Relaxed structures: HfZrO4

One point defect at a time was put into HfZrO4: O vacancy (next to 2 Hf); Zr vacancy; Hf vacancy. The perfect cell has 24 atoms. Its lattice was held, and the atoms relaxed.

A neutral O vacancy (next to 2 Hf) in HfZrO4 (P-4m2), 24-atom cell, relaxed in PBEsol (VASP):
23
Lattice="0 7.1384 0 -7.1384 0 0 3.5692 3.5692 5.1541" pbc="T T T"
Hf -3.553 7.138 0.022
Hf -0.016 7.138 0.022
O -3.554 1.778 1.03
O -0.015 1.778 1.03
O -3.554 5.36 1.03
O -0.015 5.36 1.03
O -5.354 3.569 1.521
O -1.785 3.569 1.492
O -1.785 7.138 1.514
O -5.354 7.138 1.569
Zr -5.354 1.797 2.565
Zr -5.354 5.341 2.565
Zr -1.785 5.37 2.587
Zr -1.785 8.906 2.587
O -3.59 5.428 3.635
O 0.02 5.428 3.635
O -3.59 8.849 3.635
O 0.02 8.849 3.635
O -1.785 3.569 4.124
O 1.785 3.569 4.119
O -1.785 7.138 4.123
Hf 0.044 7.138 5.127
Hf 3.525 7.138 5.127

A neutral Hf vacancy in HfZrO4 (P-4m2), 24-atom cell, spin-polarized, relaxed in PBEsol (VASP):
{"group": "I-4m2", "cell": {"a": 7.138, "c": 10.308}, "sites": [["Hf", "2b", 0, 0, 0.5], ["Hf", "4f", 0, 0.5, 0.5079], ["O", "8i", 0, 0.2263, 0.6144], ["O", "8i", 0, 0.2422, 0.1218], ["O", "8i", 0, 0.2806, 0.3658], ["O", "8i", 0, 0.2845, 0.8575], ["Zr", "8h", 0.2483, 0.2517, 0.75]]}
